Crystal record: Hg3InGa2Te3I3 (P31m)

This crystal was derived from HgGaTeI (P3m1) by replacing 33.3% of the Ga by In in an ordered pattern.

Our DFT code relaxed the cell in r2SCAN+D3(BJ), with our DFT code's soft PAW datasets, plane waves to 500 eV, Gaussian smearing of 0.02 eV. A copy was also relaxed with the hybrid HSE06+D3(BJ) (our DFT code) and rVV10 (our DFT code).

Computing times, on virtual CPUs of a shared AMD EPYC server
Method | k-points | One run
r2SCAN+D3(BJ) (our DFT code) | 4×4×3 | 81 s on 1 CPU
r2SCAN+D3(BJ) (VASP) | 4×4×3 | not given
rVV10 (our DFT code) | 4×4×3 | 43 s on 1 CPU
r2SCAN+rVV10 (our DFT code) | 4×4×3 | 27 s on 2 CPUs
SCAN+rVV10 (VASP) | 4×4×3 | not given
RS-DDH (our DFT code) | 2×2×2 | 32 s on 2 CPUs
HSE06+D3(BJ) (our DFT code) | 2×2×2 | 64 s on 1 CPU
One run is the wall time to compute the 12-atom cell from scratch, at fixed geometry with those k-points, plus any analysis of its bands, orbitals and charges, which differs between methods. One run of RS-DDH (our DFT code) leaves out the run for its permittivity. Semilocal runs correct the energies, forces and stresses of HSE06+D3(BJ) (our DFT code) for a coarse k-mesh, and a single run's time leaves them out.

Spin-orbit coupling is left out of the properties listed below, though the crystal holds Hg, I and Te. The formation energy's elemental references include the I2 molecule. HSE06+D3(BJ) (our DFT code): In tests on layered crystals, this functional made a layer's own lattice about 1% too small, and put the layers about 3% too close. The HSE06+D3(BJ) k-mesh is coarse, which can put its gap about 0.05 eV off.

Band gap (eV): r2SCAN+D3(BJ) gives 1.20, HSE06+D3(BJ) gives 1.53, rVV10 gives 0.43
Formation energy (eV/atom): r2SCAN+D3(BJ) gives −0.456, HSE06+D3(BJ) gives −0.465, rVV10 gives −0.395
Volume per atom (Å³): r2SCAN+D3(BJ) gives 34.52, HSE06+D3(BJ) gives 32.68, rVV10 gives 35.55
Bulk modulus (GPa): r2SCAN+D3(BJ) gives 21, HSE06+D3(BJ) gives 26, rVV10 gives 24
Harmonic-mean electron mass (m_e): r2SCAN+D3(BJ) gives 0.139, rVV10 gives 0.129

In r2SCAN+D3(BJ) the gap is direct in this ordered cell; the valence edge is mainly I p and Te p.

At 0 K, rVV10 finds no imaginary vibration at the zone centre.

The crystal is trigonal, P31m (No. 157), with a = 7.276 Å, c = 9.035 Å. Its sites are In 1a (0, 0, 0.271); Ga 2b (1/3, 2/3, 0.276); Te 3c (0, 0.3501, 0.413); I 3c (0, 0.6608, 0.796); Hg 1a (0, 0, 0.979), 2b (1/3, 2/3, 0.999).